Relaxed structures from a DFT study of As on Mg's site in MgF2 (P42/mnm)

They can include metastable forms and reference structures, such as a clean host or a free molecule. Learned potentials proposed many of the starting structures, and made any amorphous part.

A periodic cell (AsF128Mg63, charge -5), relaxed in r2SCAN:
192
Lattice="-9.2388 -9.2388 0 9.2388 -9.2388 0 0 -9.2388 12.1788" pbc="T T T"
F 1.474 -16.996 0.042
Mg 0.009 -13.863 0.009
Mg 4.629 -13.836 0.009
F -3.206 -12.495 0.004
F 5.987 -12.476 0.005
F 1.396 -12.419 0.008
F -5.925 -10.699 0.007
F -1.427 -10.637 0.008
F 3.152 -10.594 0.002
Mg -0.014 -9.261 0.005
Mg 4.777 -9.334 0.033
Mg -4.625 -9.236 0.011
F 1.371 -7.871 0.006
F -3.188 -7.843 0.011
F -5.966 -5.996 0.001
F -1.415 -6.001 0.007
F 3.079 -5.948 0.005
Mg -0.165 -4.391 0.017
F 1.564 -3.388 0.009
As 7.372 -9.185 0.109
F -0.819 -2.551 0.052
Mg -2.456 -16.253 1.405
Mg 2.304 -16.171 1.52
F 0.993 -14.656 1.537
F -5.453 -13.012 1.533
F 3.683 -12.963 1.544
F -0.872 -12.885 1.529
Mg -6.868 -11.638 1.52
Mg -2.337 -11.587 1.538
Mg 2.338 -11.517 1.547
Mg 6.996 -11.468 1.472
F 0.879 -10.155 1.543
F -3.68 -10.144 1.524
F 3.66 -8.358 1.549
F -5.46 -8.308 1.538
F -0.912 -8.334 1.532
Mg -2.287 -6.902 1.548
Mg 2.286 -6.923 1.516
F 0.849 -5.568 1.54
F -3.715 -5.545 1.547
F -3.571 -14.618 1.721
F 5.136 -10.519 1.74
F -8.13 -10.286 1.722
F -1.137 -3.978 1.817
Mg -0.234 -18.327 2.23
F -0.78 -16.494 2.291
F 1.518 -17.161 3.015
Mg 4.625 -13.845 3.048
F -1.414 -10.612 3.042
F -3.335 -17.013 3.102
F 3.234 -15.255 3.067
Mg -0.028 -13.86 3.051
Mg -4.601 -13.835 3.121
F -7.763 -12.602 3.078
F 1.402 -12.458 3.059
F 6.014 -12.494 3.14
F -3.243 -12.372 3.13
F -5.89 -10.744 3.08
F 7.866 -10.626 3.08
Mg -4.624 -9.261 3.052
Mg 4.585 -9.252 3.062
Mg -0.005 -9.241 3.075
F -3.218 -7.861 3.061
F 1.386 -7.844 3.077
F -1.358 -6.152 3.142
F 3.199 -6.017 3.059
Mg 0.019 -4.697 3.112
F 3.061 -10.564 3.154
F -1.675 -14.668 3.496
Mg 2.265 -16.232 4.531
Mg -2.304 -16.128 4.537
Mg -6.949 -11.55 4.547
Mg 6.969 -11.534 4.54
F 3.727 -17.583 4.586
F 0.901 -14.778 4.567
F 5.51 -14.799 4.568
F 8.359 -12.969 4.625
F -5.533 -12.942 4.629
F 3.691 -12.94 4.569
Mg 2.259 -11.564 4.611
Mg -2.275 -11.521 4.61
F 0.86 -10.166 4.623
F 5.504 -10.164 4.596
F -3.672 -10.117 4.598
F -0.924 -8.363 4.611
F 3.686 -8.338 4.608
Mg -2.334 -6.97 4.615
Mg 2.331 -6.935 4.59
F 0.911 -5.586 4.636
F 0.965 -19.461 4.698
F -0.987 -17.513 4.679
F -3.866 -14.829 4.683
F -0.732 -12.716 4.655
Mg -0.016 -18.482 5.99
F 3.19 -15.265 6.049
Mg -0.002 -23.115 6.13
F -1.434 -19.865 6.085
Mg -4.612 -18.486 6.094
F -3.256 -17.067 6.096
F 1.405 -17.087 6.102
F 6.002 -17.084 6.126
F 7.817 -15.253 6.09
F -6.055 -15.244 6.136
F -1.437 -15.214 6.149
Mg -0.013 -13.859 6.073
Mg 4.602 -13.862 6.06
Mg -4.643 -13.843 6.149
F -7.792 -12.533 6.095
F -3.206 -12.468 6.108
F 1.441 -12.497 6.14
F 6.03 -12.474 6.09
F -5.99 -10.669 6.104
F -1.437 -10.603 6.147
F 3.205 -10.635 6.118
Mg -4.622 -9.252 6.105
F 1.422 -7.857 6.105
Mg -0.002 -9.244 6.161
F 5.431 -14.812 7.541
F -0.804 -22.047 7.575
Mg -2.289 -20.766 7.592
Mg 2.265 -20.789 7.588
F -3.689 -19.368 7.608
F 0.865 -19.399 7.588
F -5.486 -17.562 7.608
F -0.93 -17.6 7.593
F 3.69 -17.571 7.598
Mg -6.911 -16.176 7.641
Mg -2.333 -16.204 7.591
Mg 2.318 -16.174 7.597
F -8.328 -14.785 7.643
F -3.741 -14.793 7.647
F 0.912 -14.803 7.566
F -5.553 -12.943 7.648
F -0.879 -12.945 7.591
F 3.71 -12.941 7.572
F -3.736 -10.154 7.609
F 0.906 -10.163 7.628
F -0.92 -8.31 7.57
Mg 6.934 -16.158 7.675
Mg -2.305 -11.549 7.671
Mg 2.291 -11.538 7.662
F 7.661 -14.875 8.873
Mg -0.016 -23.079 9.147
F 1.398 -21.69 9.136
F -3.234 -21.632 9.071
F -1.415 -19.857 9.148
F 3.098 -19.825 9.069
Mg -4.62 -18.487 9.149
Mg -0.01 -18.477 9.108
Mg 4.578 -18.488 9.143
F -7.653 -17.174 9.097
F -3.217 -17.096 9.148
F 1.384 -17.078 9.119
F 5.952 -17.06 9.13
F -1.37 -15.367 9.075
F 3.203 -15.257 9.127
Mg 0.017 -13.93 9.095
Mg 4.628 -13.835 9.087
F 1.475 -12.585 9.119
F -3.24 -12.482 9.079
F 3.331 -10.72 9.12
F -1.403 -10.6 9.114
F -6.012 -15.243 9.16
Mg -4.613 -13.836 9.17
Mg -0.008 -9.179 9.339
F 8.551 -16.8 10.009
F -1.096 -13.15 10.393
F 1.06 -10.276 10.434
F 5.24 -19.663 10.49
F 5.676 -14.62 10.46
F 0.959 -23.93 10.649
F 0.876 -19.39 10.644
F 3.651 -17.599 10.646
F 3.682 -22.184 10.665
F -0.863 -22.11 10.662
Mg -2.334 -20.821 10.657
Mg 2.321 -20.757 10.655
F -3.682 -19.38 10.669
F -5.481 -17.557 10.665
F -0.915 -17.575 10.66
Mg -6.983 -16.209 10.691
Mg 2.284 -16.162 10.674
Mg -2.291 -16.143 10.658
F -3.711 -14.782 10.66
F 0.847 -14.803 10.658
F 3.774 -12.997 10.658
Mg 2.348 -11.614 10.691
Mg 6.895 -16.274 10.777
Mg -2.167 -11.388 10.797
F -1.493 -24.318 12.168
F 5.345 -16.203 12.153
Mg 4.76 -14.113 12.175

A periodic cell (AsF128Mg63, charge -4, atomic moments summing to 0.5 μB), relaxed in r2SCAN:
192
Lattice="-9.2388 -9.2388 0 9.2388 -9.2388 0 0 -9.2388 12.1788" pbc="T T T"
F -1.485 -15.101 0.002
Mg 0.016 -13.863 -0.001
Mg 4.633 -13.832 0.007
F -3.212 -12.467 0.004
F 5.998 -12.453 0.017
F -5.94 -10.681 0.004
F -1.416 -10.626 0.004
F 3.13 -10.589 0.002
Mg -4.625 -9.225 0.006
Mg -0.009 -9.248 0.001
Mg 4.646 -9.242 0.003
F -7.742 -7.786 0.008
F -3.185 -7.84 0.002
F 1.365 -7.847 0.003
F 5.43 -7.398 0.003
F -5.975 -5.99 0.002
F -1.405 -6.005 0.007
F 3.155 -5.987 0.001
Mg 4.672 -4.716 0.004
Mg -0.15 -4.41 0
F 1.588 -3.39 0.005
As 7.537 -9.226 0.147
Mg -2.265 -16.218 1.486
Mg 2.257 -16.211 1.523
F 0.986 -14.659 1.53
F -5.467 -12.968 1.542
F -0.876 -12.886 1.519
F 3.69 -12.941 1.535
Mg -6.9 -11.595 1.516
Mg -2.321 -11.563 1.531
Mg 2.314 -11.532 1.537
Mg 7.084 -11.475 1.472
F 0.88 -10.151 1.544
F -3.681 -10.142 1.527
F -5.458 -8.303 1.534
F -0.915 -8.336 1.528
Mg -2.291 -6.903 1.542
Mg 2.28 -6.911 1.517
F 0.865 -5.551 1.526
F -3.707 -5.536 1.544
F -3.673 -14.715 1.597
F 5.246 -10.331 1.616
F 3.595 -8.367 1.584
F -8.188 -10.271 1.751
F -1.109 -3.956 1.809
F -0.545 -16.68 2.21
Mg -0.042 -18.41 2.819
Mg -0.032 -13.874 3.033
Mg 4.624 -13.839 3.036
F 1.641 -17.223 3.118
F -3.265 -17.064 3.066
F 3.227 -15.238 3.057
Mg -4.593 -13.863 3.078
F -7.776 -12.585 3.08
F 1.387 -12.46 3.066
F 5.984 -12.45 3.098
F -3.215 -12.426 3.093
F -5.914 -10.711 3.081
F -1.409 -10.624 3.051
F 3.13 -10.618 3.119
Mg 4.589 -9.252 3.052
Mg -4.623 -9.243 3.05
Mg -0.01 -9.235 3.066
F -3.207 -7.859 3.061
F 1.368 -7.827 3.075
F -1.352 -6.147 3.134
F 3.199 -6.013 3.061
Mg 0.024 -4.703 3.108
F -1.67 -14.874 3.233
F 7.873 -10.668 3.15
Mg -2.305 -16.159 4.53
Mg -6.948 -11.548 4.538
F 0.916 -19.416 4.587
F -0.932 -17.563 4.612
F 3.784 -17.551 4.61
Mg 2.333 -16.19 4.564
F -3.801 -14.815 4.643
F 0.891 -14.802 4.551
F 5.521 -14.791 4.569
F 3.696 -12.958 4.582
F 8.334 -12.999 4.625
F -5.522 -12.946 4.602
F -0.825 -12.847 4.604
Mg 2.283 -11.57 4.594
Mg 6.935 -11.578 4.56
Mg -2.289 -11.54 4.594
F 0.886 -10.166 4.594
F 5.508 -10.171 4.589
F -3.678 -10.141 4.587
F -0.92 -8.368 4.605
F 3.702 -8.339 4.593
Mg -2.325 -6.968 4.614
Mg 2.328 -6.943 4.58
F 0.919 -5.581 4.636
Mg -0.003 -18.498 6.026
F -1.418 -19.89 6.09
F -3.226 -17.09 6.069
F 1.415 -17.096 6.094
F 6.024 -17.096 6.133
F 3.202 -15.255 6.081
F 7.824 -15.265 6.111
F -6.032 -15.248 6.109
F -1.422 -15.25 6.09
Mg -0.004 -13.873 6.064
Mg 4.615 -13.871 6.079
Mg 9.237 -13.884 6.125
Mg -4.628 -13.848 6.119
F -7.825 -12.496 6.081
F -3.211 -12.468 6.1
F 1.425 -12.497 6.111
F 6.022 -12.481 6.104
F 3.216 -10.651 6.107
F -6.021 -10.65 6.085
F -1.411 -10.638 6.117
Mg -4.607 -9.259 6.103
Mg 0.01 -9.254 6.13
Mg 4.631 -9.261 6.087
F 1.433 -7.862 6.095
F -0.843 -22.108 7.59
Mg -2.295 -20.785 7.606
Mg 2.274 -20.802 7.591
F -3.686 -19.386 7.606
F 0.878 -19.401 7.588
F -5.462 -17.555 7.587
F -0.928 -17.606 7.572
F 3.694 -17.578 7.596
Mg -6.89 -16.168 7.623
Mg -2.329 -16.205 7.581
Mg 2.316 -16.183 7.606
F -8.332 -14.791 7.636
F -3.718 -14.782 7.627
F 0.913 -14.809 7.553
F 5.462 -14.82 7.565
F -5.55 -12.951 7.617
F -0.894 -12.974 7.571
F 3.725 -12.959 7.595
Mg 2.307 -11.563 7.647
F -3.73 -10.166 7.603
F 0.92 -10.181 7.599
F -0.897 -8.327 7.559
Mg 6.948 -16.179 7.684
Mg -2.296 -11.559 7.657
F 7.644 -14.958 8.998
Mg -0.03 -23.101 9.15
F -3.214 -21.678 9.104
F 1.386 -21.697 9.126
F -1.411 -19.862 9.137
F 3.129 -19.856 9.071
Mg -4.618 -18.485 9.141
Mg -0.016 -18.471 9.112
Mg 4.58 -18.496 9.134
F -7.629 -17.178 9.064
F -3.209 -17.096 9.132
F 1.364 -17.066 9.112
F 5.967 -17.087 9.142
F -1.352 -15.388 9.054
F 3.198 -15.258 9.125
F -6.003 -15.234 9.143
Mg 0.018 -13.938 9.084
Mg 4.648 -13.878 9.121
F 1.464 -12.58 9.107
F -3.262 -12.437 9.095
F 3.317 -10.708 9.107
F -1.391 -10.617 9.099
Mg -4.61 -13.829 9.159
Mg 0.042 -9.212 9.242
F 8.59 -16.913 10.054
F -1.129 -13.193 10.369
F 1.033 -10.272 10.433
F 0.946 -23.946 10.639
Mg 2.312 -20.767 10.649
F 5.268 -19.564 10.569
F 0.878 -19.386 10.636
F -5.468 -17.552 10.65
F 3.589 -17.611 10.604
F -3.704 -14.77 10.649
F 5.572 -14.725 10.594
F 3.769 -12.966 10.644
F 3.69 -22.174 10.659
F -0.87 -22.118 10.665
Mg -2.32 -20.803 10.66
F -3.682 -19.383 10.66
F -0.917 -17.574 10.656
Mg -6.972 -16.211 10.677
Mg -2.288 -16.137 10.651
Mg 2.274 -16.149 10.668
F 0.862 -14.784 10.66
Mg 2.332 -11.591 10.679
Mg 6.937 -16.306 10.773
Mg -2.175 -11.43 10.769
F 1.391 -21.663 12.176
F -0.779 -11.809 12.171

A periodic cell (AsF52Mg25, charge -1), relaxed in r2SCAN:
78
Lattice="9.2388 0 -3.0447 0 4.6194 -9.1341 4.6194 9.2388 0" pbc="T T T"
Mg 6.933 6.929 -10.684
F 10.159 8.354 -10.623
F 8.392 10.191 -10.629
Mg 11.537 11.557 -10.611
F 10.125 12.956 -10.615
F 8.255 5.532 -10.149
Mg 4.652 9.262 -9.15
Mg 4.596 4.627 -9.12
F 10.679 6.025 -9.104
F 5.945 6.066 -9.128
F 1.351 6.3 -9.132
F 3.264 7.862 -9.132
F 7.816 7.889 -9.135
Mg 9.242 9.243 -9.118
F 6.065 10.621 -9.14
F 10.651 10.624 -9.105
F 7.859 12.445 -9.121
F 12.473 12.408 -9.07
Mg 9.336 4.523 -8.993
F 12.986 10.124 -7.692
F 5.547 3.715 -7.629
F 3.695 5.525 -7.594
Mg 6.949 6.908 -7.641
Mg 2.333 6.958 -7.591
F 5.542 8.324 -7.636
F 10.166 8.327 -7.611
F 8.348 10.139 -7.611
F 3.731 10.183 -7.642
Mg 6.958 11.537 -7.604
Mg 11.568 11.523 -7.57
F 8.366 5.519 -7.537
F 1.035 3.587 -7.258
F 3.323 3.159 -6.056
F 7.818 3.262 -6.07
Mg 4.649 4.602 -6.096
F 6.049 5.992 -6.116
F 10.664 6.007 -6.095
F 7.864 7.821 -6.126
F 3.241 7.856 -6.098
Mg 4.65 9.248 -6.149
Mg 9.237 9.238 -6.094
F 6.103 10.556 -6.063
F 10.586 10.672 -6.086
Mg 9.252 4.617 -6.047
F 12.904 10.156 -5.074
F 5.575 8.265 -4.701
Mg 2.366 2.287 -4.572
F 5.543 3.71 -4.586
F 10.17 3.736 -4.557
F 3.738 5.526 -4.58
F 8.398 5.563 -4.571
Mg 2.332 6.924 -4.572
Mg 6.974 6.9 -4.593
Mg 11.552 6.934 -4.59
F 10.146 8.331 -4.602
F 8.32 10.094 -4.564
Mg 6.945 2.299 -4.52
F 0.969 3.671 -4.442
Mg 4.738 9.143 -3.191
F 1.461 1.393 -3.074
Mg 4.666 4.619 -3.056
F 6.105 5.94 -3.096
F 3.242 7.797 -3.091
F 7.934 7.771 -3.092
As 8.754 0.519 -3.049
F 5.825 1.51 -3.033
F 3.265 3.228 -3.046
F 7.723 3.439 -3.033
Mg 9.255 4.645 -3.025
F 10.672 5.995 -3.035
F 12.166 7.95 -3.033
Mg 9.231 9.22 -3.036
F 5.658 8.207 -1.868
F 3.66 0.881 -1.502
Mg 2.339 2.339 -1.548
F 5.527 3.723 -1.512
F 3.737 5.559 -1.532
Mg 6.963 6.92 -1.537

A periodic cell (AsF52Mg25, charge -1), relaxed in r2SCAN:
78
Lattice="9.2388 0 -3.0447 0 4.6194 -9.1341 4.6194 9.2388 0" pbc="T T T"
F 11.838 13.255 -11.451
F 8.437 10.172 -10.673
Mg 6.982 6.959 -10.645
F 10.194 8.36 -10.649
Mg 11.457 11.565 -10.539
F 9.815 12.71 -10.511
F 8.467 5.885 -10.298
Mg 9.254 4.621 -9.152
F 1.608 6.115 -9.193
Mg 4.666 9.275 -9.165
F 6.097 10.625 -9.199
Mg 4.549 4.648 -9.106
F 6.013 6.006 -9.141
F 3.292 7.915 -9.138
F 7.749 7.994 -9.08
Mg 9.26 9.214 -9.124
F 10.679 10.568 -9.056
F 7.731 12.519 -9.063
F 12.394 12.497 -9.032
F 12.994 10.181 -7.669
F 5.51 3.692 -7.606
F 8.378 5.549 -7.57
F 3.772 5.578 -7.574
Mg 2.31 6.919 -7.646
Mg 6.948 6.922 -7.637
F 5.533 8.338 -7.63
F 10.157 8.28 -7.62
F 3.74 10.239 -7.635
F 8.394 10.167 -7.602
Mg 6.941 11.493 -7.592
Mg 11.558 11.555 -7.57
F 5.38 12.596 -7.389
F 3.248 3.214 -6.095
F 7.893 3.206 -6.067
Mg 4.644 4.617 -6.098
Mg 9.307 4.621 -6.108
F 1.534 5.93 -6.085
F 6.075 5.99 -6.111
F 10.715 6.016 -6.114
F 7.878 7.835 -6.115
F 3.221 7.873 -6.13
Mg 4.629 9.248 -6.14
Mg 9.281 9.218 -6.085
F 6.135 10.518 -6.055
F 10.648 10.646 -6.089
F 12.827 9.992 -4.758
F 5.567 8.292 -4.668
Mg 2.366 2.296 -4.582
Mg 6.972 2.305 -4.561
F 0.947 3.693 -4.569
F 5.583 3.702 -4.611
F 10.234 3.751 -4.593
F 3.792 5.53 -4.575
F 8.411 5.531 -4.587
Mg 2.355 6.9 -4.621
Mg 6.981 6.91 -4.604
Mg 11.71 6.94 -4.643
F 10.261 8.327 -4.594
F 8.404 10.127 -4.552
F 3.294 7.834 -3.203
F 7.953 7.803 -3.154
Mg 4.699 9.245 -3.182
F 1.424 1.446 -3.085
F 6.021 1.482 -3.052
F 3.288 3.217 -3.09
F 7.895 3.246 -3.082
Mg 4.706 4.595 -3.079
Mg 9.336 4.63 -3.066
F 6.135 5.963 -3.076
F 10.767 6.086 -3.063
Mg 9.357 9.195 -3.025
F 5.769 8.331 -1.872
F 3.797 0.938 -1.576
F 3.761 5.467 -1.601
Mg 7.071 6.945 -1.568
Mg 2.389 2.33 -1.544
F 5.579 3.713 -1.541
As 4.247 8.584 -0.256

A periodic cell (AsF52Mg25, charge -1), relaxed in r2SCAN:
78
Lattice="9.2388 0 -3.0447 0 4.6194 -9.1341 4.6194 9.2388 0" pbc="T T T"
Mg 6.894 6.993 -10.653
F 10.155 8.362 -10.635
F 8.35 10.206 -10.619
Mg 11.525 11.586 -10.621
F 10.108 12.971 -10.606
F 8.226 5.562 -10.241
Mg 4.588 4.659 -9.115
F 5.946 6.094 -9.121
F 10.625 6.075 -9.12
F 1.457 6.222 -9.116
F 3.261 7.891 -9.126
F 7.821 7.888 -9.121
Mg 4.63 9.304 -9.144
Mg 9.244 9.254 -9.122
F 10.634 10.648 -9.117
F 6.032 10.676 -9.133
F 7.844 12.481 -9.108
F 12.447 12.455 -9.081
Mg 9.294 4.565 -8.992
F 12.974 10.163 -7.733
F 5.561 3.759 -7.642
F 3.708 5.542 -7.569
Mg 6.93 6.936 -7.617
Mg 2.356 6.982 -7.579
F 5.532 8.351 -7.643
F 10.171 8.358 -7.596
F 8.316 10.13 -7.635
F 3.716 10.207 -7.634
Mg 6.968 11.545 -7.587
Mg 11.55 11.543 -7.572
F 8.334 5.538 -7.542
F 1.093 3.587 -7.125
F 7.832 3.25 -6.063
Mg 4.668 4.585 -6.081
F 6.034 6.019 -6.095
F 10.623 6.032 -6.087
F 7.85 7.845 -6.111
F 3.24 7.87 -6.086
Mg 4.648 9.264 -6.15
Mg 9.212 9.281 -6.089
F 6.12 10.542 -6.053
F 10.469 10.777 -6.121
F 3.368 3.127 -6.04
Mg 9.232 4.632 -6.031
F 12.613 9.991 -5.186
F 5.565 8.303 -4.68
Mg 2.338 2.314 -4.568
F 3.7 5.495 -4.603
F 8.354 5.567 -4.554
Mg 2.309 6.917 -4.579
Mg 6.955 6.933 -4.576
Mg 11.544 6.976 -4.6
F 10.125 8.354 -4.613
Mg 6.976 2.264 -4.523
F 5.577 3.734 -4.543
F 10.153 3.743 -4.529
F 8.304 10.118 -4.523
F 0.954 3.716 -4.431
Mg 4.672 9.183 -3.198
F 1.393 1.446 -3.052
Mg 4.64 4.656 -3.059
F 6.051 6.016 -3.066
F 3.292 7.705 -3.129
F 7.908 7.806 -3.07
As 8.887 0.487 -2.992
F 5.918 1.47 -3.003
F 3.254 3.245 -3.042
F 7.731 3.412 -2.998
Mg 9.231 4.669 -3.013
F 10.643 6.03 -3.039
F 12.157 7.984 -3.041
Mg 9.243 9.234 -3.032
F 5.631 8.336 -1.817
F 3.678 0.919 -1.515
Mg 2.339 2.365 -1.545
F 5.506 3.765 -1.509
F 3.706 5.571 -1.521
Mg 6.927 6.984 -1.52

A periodic cell (AsF52Mg25, charge -3), relaxed in r2SCAN:
78
Lattice="9.2388 0 -3.0447 0 4.6194 -9.1341 4.6194 9.2388 0" pbc="T T T"
Mg 7.061 6.956 -10.739
F 8.41 10.056 -10.637
Mg 11.635 11.536 -10.62
F 10.161 12.896 -10.606
F 10.433 8.488 -10.505
F 7.847 5.345 -10.201
Mg 9.301 4.577 -9.309
F 6.143 10.499 -9.157
Mg 4.648 4.638 -9.13
F 5.857 6.16 -9.062
F 3.29 7.841 -9.129
F 7.9 7.854 -9.127
Mg 4.66 9.211 -9.096
Mg 9.339 9.212 -9.103
F 10.645 10.663 -9.081
F 7.869 12.424 -9.114
As 0.883 5.483 -9.03
F 10.679 6.039 -8.959
F 12.493 12.354 -9.027
F 5.562 3.723 -7.63
F 3.8 5.531 -7.55
F 8.378 5.545 -7.59
Mg 6.966 6.885 -7.643
F 5.592 8.315 -7.561
F 10.228 8.334 -7.554
F 8.374 10.082 -7.626
F 12.981 10.095 -7.601
Mg 6.967 11.429 -7.61
Mg 11.595 11.516 -7.573
Mg 2.392 6.919 -7.531
F 3.764 10.074 -7.543
F 5.468 12.412 -7.24
F 10.487 10.732 -6.165
F 3.267 3.171 -6.128
F 7.78 3.324 -6.105
Mg 4.637 4.605 -6.101
Mg 9.278 4.627 -6.134
F 6.078 5.975 -6.07
F 10.706 5.995 -6.059
F 7.873 7.826 -6.1
Mg 9.26 9.223 -6.069
F 3.34 7.78 -6.005
Mg 4.702 9.203 -6.01
F 6.242 10.401 -6.006
F 12.621 10.216 -4.956
Mg 2.366 2.305 -4.589
Mg 6.845 2.371 -4.605
F 5.347 3.605 -4.64
F 0.965 3.696 -4.557
F 10.177 3.709 -4.64
F 8.441 5.569 -4.613
Mg 6.993 6.901 -4.557
F 10.186 8.299 -4.597
F 3.762 5.503 -4.538
Mg 2.391 6.92 -4.494
Mg 11.607 6.886 -4.512
F 5.58 8.258 -4.527
F 8.414 10.127 -4.522
F 7.328 3.697 -3.251
F 1.456 1.381 -3.158
F 6.035 1.427 -3.055
F 6.108 5.916 -3.106
F 7.996 7.742 -3.064
F 3.259 3.202 -3.039
Mg 9.244 4.432 -3.041
Mg 4.704 4.561 -3.026
F 10.627 5.915 -3.031
F 12.386 7.696 -3.019
F 3.274 7.777 -3.008
Mg 9.355 9.186 -3.031
Mg 4.675 9.229 -2.848
F 8.941 2.414 -2.551
F 5.686 8.042 -1.803
F 3.772 0.863 -1.57
Mg 2.325 2.26 -1.538
F 5.54 3.661 -1.47
F 3.77 5.472 -1.523
Mg 7.032 6.817 -1.546

A periodic cell (AsF52Mg25, charge -2, atomic moments summing to 0.5 μB), relaxed in r2SCAN:
78
Lattice="9.2388 0 -3.0447 0 4.6194 -9.1341 4.6194 9.2388 0" pbc="T T T"
F 8.311 10.144 -10.664
Mg 6.8 6.932 -10.641
F 10.164 8.452 -10.562
Mg 11.512 11.59 -10.63
F 10.051 12.956 -10.608
F 8.165 5.642 -10.358
F 2.332 5.225 -9.791
Mg 4.425 4.72 -9.179
Mg 9.201 4.604 -9.098
F 5.919 6.071 -9.051
F 3.157 7.826 -9.112
F 7.742 7.92 -9.114
Mg 4.561 9.251 -9.108
Mg 9.183 9.281 -9.108
F 6.014 10.573 -9.122
F 10.582 10.672 -9.106
F 7.888 12.314 -9.086
F 12.37 12.494 -9.081
As 0.565 5.56 -8.914
F 10.613 6.006 -8.942
F 5.458 3.775 -7.658
F 12.929 10.187 -7.683
F 8.33 5.585 -7.561
Mg 6.903 6.939 -7.598
Mg 11.528 6.953 -7.555
F 5.47 8.318 -7.595
F 10.111 8.353 -7.597
F 3.666 10.14 -7.581
F 8.272 10.112 -7.59
Mg 6.897 11.497 -7.588
Mg 11.498 11.587 -7.596
F 3.672 5.585 -7.53
Mg 2.206 6.938 -7.51
F 5.515 12.694 -7.227
F 10.456 10.772 -6.151
F 3.251 3.192 -6.068
F 7.707 3.402 -6.126
Mg 4.612 4.628 -6.097
Mg 9.233 4.643 -6.069
F 6.025 6.02 -6.062
F 7.813 7.858 -6.074
Mg 4.589 9.233 -6.072
Mg 9.209 9.267 -6.087
F 10.648 6.013 -6.039
F 3.176 7.858 -6.045
F 6.094 10.498 -6.038
F 12.72 10.316 -5.098
Mg 2.293 2.31 -4.589
Mg 6.898 2.383 -4.614
F 5.475 3.722 -4.553
F 10.159 3.684 -4.584
F 3.727 5.577 -4.566
F 5.495 8.292 -4.59
F 10.124 8.318 -4.633
F 0.854 3.672 -4.5
F 8.355 5.548 -4.55
Mg 6.936 6.944 -4.538
Mg 11.584 6.981 -4.525
F 8.353 10.164 -4.548
F 1.46 1.379 -3.085
F 6.159 1.361 -3.14
F 3.176 3.327 -3.119
F 6.119 5.899 -3.088
F 3.169 7.845 -3.066
Mg 9.351 9.237 -3.086
F 7.773 3.275 -3.021
Mg 9.246 4.584 -3.029
Mg 4.607 4.673 -3.049
F 10.598 5.988 -3.04
F 12.284 7.809 -2.99
F 7.894 7.858 -3.046
Mg 4.622 9.223 -3.018
F 4.152 1.271 -1.755
F 5.482 8.039 -1.844
Mg 2.428 2.314 -1.606
F 5.451 3.722 -1.521
F 3.687 5.525 -1.517
Mg 6.923 6.912 -1.515
